Computed properties of CuInAl3GaSe8 (R3m)

CuInAl3GaSe8 was built from CuInAl4O8 (F-43m; itself made from MgAl2O4 by substitution) by replacing 25% of the Al by Ga in an ordered pattern, then replacing O by Se.

Our DFT code relaxed the cell in r2SCAN, with our DFT code's soft PAW datasets, plane waves to 500 eV, Gaussian smearing of 0.1 eV. A copy was also relaxed with the hybrid HSE06 (our DFT code), PBEsol (our DFT code) and the machine-learned potential SevenNet-0.

Computing times, on virtual CPUs of a shared Intel Xeon server
Method | k-points | One run
r2SCAN (our DFT code) | 5×5×5 | 3 min on 1 CPU
PBEsol (our DFT code) | 5×5×5 | 1.8 min on 1 CPU
r2SCAN+D3(BJ) (GPAW) | 5×5×5 | not given
TASK (VASP) | 5×5×5 | not given
HSE06 (our DFT code) | 3×3×3 | 2.3 min on 2 CPUs
SevenNet-0 | n/a | under 1 s on 1 CPU
One run is the wall time to compute the 14-atom cell from scratch, at fixed geometry with those k-points, plus any analysis of its bands, orbitals and charges, which differs between methods. Semilocal runs correct the energies, forces and stresses of HSE06 (our DFT code) for a coarse k-mesh, and a single run's time leaves them out.

The HSE06 k-mesh is coarse, which can put its gap about 0.05 eV off.

The crystal is trigonal (R3m). Its primitive cell in POSCAR format:
CuInAl3GaSe8
1.0
-3.7875 -6.5602 0
3.7875 -6.5602 0
0 -4.3734 6.1919
Se Ga Al Cu In
8 1 3 1 1
Direct
0.6293 0.1061 0.6353
0.112 0.112 0.6639
0.1126 0.1126 0.1071
0.6677 0.1126 0.1071
0.6293 0.6293 0.6353
0.1061 0.6293 0.6353
0.1126 0.6677 0.1071
0.6316 0.6316 0.1051
0.8661 0.8661 0.4016
0.8681 0.3951 0.8687
0.3951 0.8681 0.8687
0.8681 0.8681 0.8687
0.5 0.5 0.5001
0.2513 0.2513 0.246

Band gap (eV): r2SCAN gives 0.38, HSE06 gives 0.96, PBEsol gives 0.04
Formation energy (eV/atom): r2SCAN gives −0.776, HSE06 gives −0.786, PBEsol gives −0.652, SevenNet-0 gives −0.637
Volume per atom (Å³): r2SCAN gives 21.98, HSE06 gives 21.98, PBEsol gives 21.66, SevenNet-0 gives 22.60
Bulk modulus (GPa): PBEsol gives 72, SevenNet-0 gives 70
Shear modulus (GPa): PBEsol gives 28, SevenNet-0 gives 18
Debye temperature from elasticity (K): PBEsol gives 277, SevenNet-0 gives 223

In r2SCAN the valence edge is mainly Se p and Cu d.

At 0 K, r2SCAN finds no imaginary vibration at the zone centre.